Relaxed structures: Sr2WAgO6

In Sr2WAgO6, one Sr atom in 6 was replaced by Ca or La. All runs used one cell of 30 atoms, in which the atoms and the lattice relaxed.

Sr2WAgO6 (C2/m), relaxed in r2SCAN+D3(BJ)-ATM:
{"group": "C2/m", "cell": {"a": 10.199, "b": 5.55, "c": 5.635, "beta": 121.08}, "sites": [["Ag", "2a", 0, 0, 0], ["O", "4i", 0.2062, 0.5, 0.7981], ["O", "8j", 0.0551, 0.2576, 0.3217], ["Sr", "4i", 0.2456, 0, 0.7306], ["W", "2d", 0, 0.5, 0.5]]}

Sr2WAgO6 (C2/m), relaxed in HSEsol:
{"group": "C2/m", "cell": {"a": 10.177, "b": 5.494, "c": 5.557, "beta": 120.51}, "sites": [["Ag", "2a", 0, 0, 0], ["O", "4i", 0.2033, 0.5, 0.7967], ["O", "8j", 0.0558, 0.257, 0.3211], ["Sr", "4i", 0.2451, 0, 0.7279], ["W", "2d", 0, 0.5, 0.5]]}

Sr2WAgO6 (C2/m), relaxed in HSE06:
{"group": "C2/m", "cell": {"a": 10.325, "b": 5.548, "c": 5.585, "beta": 120.02}, "sites": [["Ag", "2a", 0, 0, 0], ["O", "4i", 0.1991, 0.5, 0.7956], ["O", "8j", 0.0572, 0.2579, 0.3233], ["Sr", "4i", 0.2444, 0, 0.7257], ["W", "2d", 0, 0.5, 0.5]]}

Ca substituting for Sr in Sr2WAgO6 (C2/m), 1 in 6, relaxed in r2SCAN:
30
Lattice="-2.7887 0 4.8396 7.4322 0 4.6673 -5.1104 8.3695 0.0862" pbc="T T T"
Ag -0.004 0 0.087
Sr -3.286 5.695 1.307
O -0.349 4.036 1.415
O -0.282 1.351 1.691
W 3.715 0 2.336
W -1.4 2.789 2.42
O 2.538 1.289 3.179
O -2.451 4.194 3.168
O -2.573 7.08 3.265
O -2.444 1.494 3.443
Ca 0.544 0 3.463
Sr 0.474 5.505 3.481
O 4.941 0 3.759
O -0.117 2.92 3.814
O -5.227 5.45 3.9
Ag 2.31 2.771 4.719
Ag -2.8 5.599 4.805
O -0.213 0 5.626
O 4.786 2.573 5.687
O -0.324 5.797 5.773
Sr 4.189 0 6.101
Sr -0.964 2.675 6.061
O 1.973 4.333 6.169
O 1.985 1.39 6.367
O 2.039 7.019 6.445
O -3.126 6.979 6.453
W 0.922 5.58 7.174
O -0.129 4.175 7.922
Sr 2.795 2.865 8.235
O -0.123 6.876 8.197

Ca substituting for Sr in Sr2WAgO6 (C2/m), 1 in 6, relaxed in PBEsol:
30
Lattice="-2.753 0 4.8105 7.4462 0 4.7022 -5.0996 8.3034 0.0542" pbc="T T T"
Ag 0.006 0 0.088
Sr -3.276 5.626 1.298
O -0.318 4.034 1.428
O -0.249 1.346 1.697
W -1.382 2.766 2.412
O 2.543 1.294 3.18
O -2.46 4.168 3.156
O -2.557 7.009 3.234
Ca 0.573 0 3.449
O -2.437 1.472 3.402
Sr 0.49 5.466 3.463
O 4.938 0 3.778
O -0.117 2.92 3.82
O -5.216 5.383 3.874
Ag 2.326 2.75 4.72
Ag -2.774 5.553 4.774
O -0.161 0 5.603
O 4.835 2.57 5.693
O -0.265 5.734 5.747
Sr 4.224 0 6.111
Sr -0.929 2.678 6.054
O 2.028 4.269 6.184
O 2.047 1.383 6.35
O -3.052 6.921 6.405
O 2.097 6.957 6.453
W 0.968 0 7.154
W 0.964 5.538 7.168
O -0.114 4.135 7.913
Sr 2.837 2.838 8.22
O -0.09 6.831 8.159

Ca substituting for Sr in Sr2WAgO6 (C2/m), 1 in 6, relaxed in r2SCAN+D3(BJ)-ATM:
30
Lattice="-2.7929 0 4.8362 7.3796 0 4.6273 -5.0862 8.3555 0.1044" pbc="T T T"
Ag -0.006 0 0.086
Sr -3.276 5.688 1.308
O -0.354 4.028 1.405
O -0.293 1.347 1.688
W 3.688 0 2.319
W -1.401 2.786 2.417
O 2.516 1.287 3.165
O -2.444 4.193 3.168
O -2.57 7.068 3.27
O -2.442 1.496 3.446
Ca 0.527 0 3.457
Sr 0.461 5.492 3.474
O 4.918 0 3.737
O -0.116 2.917 3.806
O -5.202 5.439 3.91
Ag 2.286 2.766 4.698
Ag -2.801 5.59 4.803
O -0.248 0 5.609
O 4.726 2.571 5.65
O -0.36 5.785 5.754
Sr -0.982 2.668 6.04
Sr 4.147 0 6.068
O 1.94 4.328 6.137
O 1.948 1.389 6.342
O -3.138 6.966 6.447
O 2 7.008 6.419
W 0.892 5.57 7.149
O -0.151 4.162 7.899
Sr 2.754 2.864 8.206
O -0.148 6.86 8.178

Ca substituting for Sr in Sr2WAgO6 (C2/m), 1 in 6, relaxed in HSEsol (doubtful: the cells may differ in a second way, such as a distortion that only some of them made, so their differences needn't come from the stated change):
30
Lattice="-2.735 0 4.7741 7.4473 0 4.6954 -5.0911 8.3179 0.0394" pbc="T T T"
Ag 0.007 0 0.027
Sr -3.198 5.729 1.328
O -0.201 1.29 1.524
O -0.263 3.966 1.519
W 3.694 0 2.369
W -1.346 2.74 2.374
O -2.397 4.065 3.123
O 2.525 1.255 3.229
O -2.5 1.36 3.345
O -2.566 7.062 3.269
Ca 0.528 0 3.442
Sr 0.521 5.594 3.442
O 4.952 0 3.751
O -0.134 2.546 3.767
O -5.226 5.772 3.806
Ag 2.355 2.798 4.715
Ag -2.736 5.52 4.754
O -0.169 0 5.615
O 4.884 2.459 5.688
O -0.207 5.859 5.728
Sr 4.137 0 6.03
Sr -0.842 2.589 6.063
O 2.093 4.351 6.253
O 2.155 7.028 6.259
O 1.961 1.409 6.356
O -3.13 6.909 6.396
W 1.01 5.578 7.109
O -0.041 4.253 7.858
O -0.144 6.958 8.08
Sr 2.877 2.723 8.176

Ca substituting for Sr in Sr2WAgO6 (C2/m), 1 in 6, relaxed in HSE06 (doubtful: the cells may differ in a second way, such as a distortion that only some of them made, so their differences needn't come from the stated change):
30
Lattice="-2.7341 0 4.8033 7.6277 0 4.8288 -5.1809 8.3962 -0.0127" pbc="T T T"
Ag 0.013 0 0.036
Sr -3.257 5.774 1.317
O -0.168 1.307 1.55
O -0.252 4.012 1.569
W 3.782 0 2.416
W -1.348 2.774 2.4
O -2.43 4.084 3.141
O -2.579 7.12 3.24
O 2.602 1.276 3.253
O -2.525 1.367 3.358
Ca 0.58 0 3.469
Sr 0.561 5.685 3.479
O 5.014 0 3.837
O -0.148 2.56 3.806
O -5.329 5.837 3.793
Ag 2.428 2.813 4.793
Ag -2.753 5.584 4.78
O -0.06 0 5.675
O 5.089 2.48 5.822
O -0.092 5.917 5.809
Sr -0.811 2.622 6.133
Sr 4.298 0 6.165
O 2.1 1.4 6.446
O 2.195 4.384 6.385
O -3.081 6.996 6.433
O 2.279 7.089 6.366
W 1.098 5.623 7.216
O 0.017 4.313 7.957
O -0.078 7.029 8.174
Sr 3.008 2.711 8.295

La substituting for Sr in Sr2WAgO6 (C2/m), 1 in 6, relaxed in r2SCAN:
30
Lattice="-2.8434 0 4.9495 7.3536 0 4.6491 -5.0985 8.4677 0.1502" pbc="T T T"
Sr -3.255 5.747 1.402
O -0.29 1.364 1.595
O -0.315 4.07 1.644
W 3.689 0 2.338
W -1.424 2.809 2.472
O 2.503 1.301 3.174
O -2.457 4.124 3.298
O -2.596 7.167 3.324
O -2.543 1.414 3.39
La 0.44 0 3.548
Sr 0.446 5.696 3.529
O 4.875 0 3.778
O -0.182 2.57 3.899
O -5.281 5.898 4.049
Ag 7.343 0 4.648
Ag 2.278 2.857 4.803
Ag -2.821 5.611 4.953
O 4.733 2.618 5.682
O -0.387 0 5.759
O -0.366 5.85 5.832
Sr 4.054 0 6.068
Sr -0.999 2.721 6.202
O 1.847 1.375 6.448
O 1.94 4.398 6.443
O 1.965 7.104 6.394
O -3.251 7.092 6.598
W 0.831 5.659 7.272
O -0.201 4.344 8.098
O -0.288 7.054 8.189
Sr 2.701 2.771 8.328

La substituting for Sr in Sr2WAgO6 (C2/m), 1 in 6, relaxed in PBEsol:
30
Lattice="-2.8036 0 4.9216 7.3502 0 4.6801 -5.0769 8.3768 0.1207" pbc="T T T"
Sr -3.235 5.646 1.391
O -0.269 1.362 1.595
O -0.279 4.064 1.661
W -1.401 2.778 2.465
O 2.496 1.303 3.174
O -2.528 1.395 3.334
O -2.441 4.096 3.31
O -2.581 7.074 3.295
La 0.448 0 3.526
Sr 0.467 5.644 3.519
O 4.86 0 3.792
O -0.172 2.53 3.907
O -5.249 5.847 4.028
Ag 2.28 2.823 4.806
Ag -2.797 5.554 4.927
O -0.343 0 5.738
O 4.761 2.643 5.686
O -0.315 5.734 5.807
Sr 4.074 0 6.069
Sr -0.962 2.731 6.191
O 1.903 1.368 6.426
O 2.004 7.015 6.395
O 1.995 4.313 6.462
O -3.173 7.009 6.547
W 0.876 0 7.259
W 0.872 5.599 7.266
O -0.167 4.281 8.111
O -0.255 6.982 8.135
Sr 2.74 2.733 8.32
Ag 4.543 0 9.592

La substituting for Sr in Sr2WAgO6 (C2/m), 1 in 6, relaxed in r2SCAN+D3(BJ)-ATM:
30
Lattice="-2.8449 0 4.9473 7.3053 0 4.6171 -5.0751 8.4348 0.1651" pbc="T T T"
Sr -3.244 5.717 1.404
O -0.304 1.364 1.599
O -0.319 4.063 1.629
W 3.667 0 2.325
W -1.425 2.8 2.469
O 2.485 1.297 3.17
O -2.448 4.124 3.299
O -2.59 7.138 3.335
O -2.533 1.418 3.385
La 0.422 0 3.547
Sr 0.434 5.654 3.525
O 4.856 0 3.76
O -0.177 2.584 3.896
O -5.253 5.851 4.061
Ag 7.29 0 4.615
Ag 2.253 2.846 4.786
Ag -2.822 5.589 4.951
O 4.678 2.628 5.648
O -0.415 0 5.75
O -0.398 5.807 5.813
Sr 4.018 0 6.038
Sr -1.014 2.718 6.186
O 1.817 1.373 6.426
O 1.911 4.372 6.411
O 1.926 7.071 6.381
O -3.258 7.062 6.591
W 0.805 5.635 7.251
O -0.218 4.311 8.082
O -0.303 7.017 8.168
Sr 2.664 2.78 8.307

La substituting for Sr in Sr2WAgO6 (C2/m), 1 in 6, relaxed in HSEsol (doubtful: the cells may differ in a second way, such as a distortion that only some of them made, so their differences needn't come from the stated change):
30
Lattice="-2.8185 0 4.8536 7.3627 0 4.6013 -5.0906 8.496 0.1261" pbc="T T T"
Ag 0.001 0 0.001
Sr -3.224 5.835 1.394
O -0.221 1.316 1.507
O -0.294 4.012 1.664
W 3.684 0 2.314
W -1.407 2.785 2.424
O 2.519 1.291 3.146
O -2.484 4.037 3.195
O -2.572 7.205 3.273
O -2.581 1.339 3.368
Sr 0.459 5.811 3.447
La 0.494 0 3.5
O 4.885 0 3.721
O -0.224 2.437 3.825
O -5.315 6.059 3.951
Ag 2.356 2.911 4.733
Ag -2.734 5.585 4.859
O 4.793 2.475 5.613
O -0.373 0 5.67
O -0.297 6.021 5.739
Sr 4.02 0 5.967
Sr -0.951 2.661 6.121
O 2.051 7.18 6.234
O 1.833 1.374 6.329
O 1.978 4.484 6.391
O -3.258 7.122 6.455
W 0.865 5.711 7.151
O -0.212 4.459 7.922
O -0.309 7.157 8.095
Sr 2.732 2.685 8.174

La substituting for Sr in Sr2WAgO6 (C2/m), 1 in 6, relaxed in HSE06 (doubtful: the cells may differ in a second way, such as a distortion that only some of them made, so their differences needn't come from the stated change):
30
Lattice="-2.8223 0 4.8935 7.5224 0 4.7248 -5.1724 8.5858 0.0843" pbc="T T T"
Sr -3.274 5.901 1.38
O -0.195 1.331 1.523
O -0.281 4.053 1.701
W 3.763 0 2.366
W -1.408 2.828 2.449
O 2.563 1.3 3.169
O -2.496 4.071 3.222
O -2.609 7.286 3.254
O -2.608 1.353 3.391
La 0.526 0 3.513
Sr 0.501 5.894 3.5
O 4.924 0 3.816
O -0.234 2.454 3.859
O -5.406 6.132 3.944
Ag 2.412 2.909 4.809
Ag -2.815 0 4.895
Ag -2.761 5.676 4.893
O -0.263 0 5.724
O 4.967 2.508 5.748
O -0.205 6.077 5.833
Sr 4.159 0 6.111
Sr -0.924 2.684 6.189
O 2.155 7.255 6.333
O 1.947 1.379 6.455
O 2.069 4.533 6.51
O -3.226 7.207 6.54
W 0.942 5.758 7.258
O -0.146 4.514 8.031
O -0.258 7.233 8.2
Sr 2.851 2.691 8.309
